Relaxed structures: Ta2VO6

In Ta2VO6, the spins of the V atoms were started parallel, alternating in sign from one plane of V to the next, or absent. The atoms, the lattice and the sizes of the moments relaxed in each state.

Ta2VO6 (P42/mnm), spins ferromagnetic, relaxed in PBEsol (VASP):
{"group": "P4_2/mnm", "cell": {"a": 4.765, "c": 8.981}, "sites": [["O", "4f", 0.194, 0.806, 0.5], ["O", "8j", 0.2032, 0.7968, 0.1698], ["Ta", "4e", 0, 0, 0.3298], ["V", "2a", 0, 0, 0]]}

Ta2VO6 (P42/mnm), spins alternating (001) planes, relaxed in PBEsol (VASP):
{"group": "P4_2/mnm", "cell": {"a": 4.767, "c": 8.952}, "sites": [["O", "4f", 0.1951, 0.8049, 0.5], ["O", "8j", 0.2032, 0.7968, 0.1691], ["Ta", "4e", 0, 0, 0.3298], ["V", "2a", 0, 0, 0]]}

Ta2VO6 (P42/mnm), no spin, relaxed in PBEsol (VASP):
{"group": "P4_2/mnm", "cell": {"a": 4.802, "c": 8.633}, "sites": [["O", "4f", 0.2015, 0.7985, 0.5], ["O", "8j", 0.2075, 0.7925, 0.1609], ["Ta", "4e", 0, 0, 0.3241], ["V", "2a", 0, 0, 0]]}
